Relaxed structures: CdGeAs2

The Ge and Cd atoms of CdGeAs2 were arranged in different patterns on the sites that they share. All patterns used one cell of 16 atoms with 8 of these sites, and the atoms and the lattice relaxed.

CdGeAs2 (Fdd2), relaxed in PBE:
{"group": "Fdd2", "cell": {"a": 8.554, "b": 8.556, "c": 11.483}, "sites": [["As", "16b", 0.0134, 0.2633, 0.625], ["Cd", "8a", 0, 0, 0.7501], ["Ge", "8a", 0, 0, 0.25]]}

CdGeAs2 (Pmn21), relaxed in PBE:
{"group": "Pmn2_1", "cell": {"a": 4.224, "b": 8.455, "c": 5.976}, "sites": [["As", "2a", 0, 0.379, 0.7262], ["As", "2a", 0, 0.8637, 0.7776], ["Cd", "2a", 0, 0.128, 0.0184], ["Ge", "2a", 0, 0.6161, 0.9778]]}
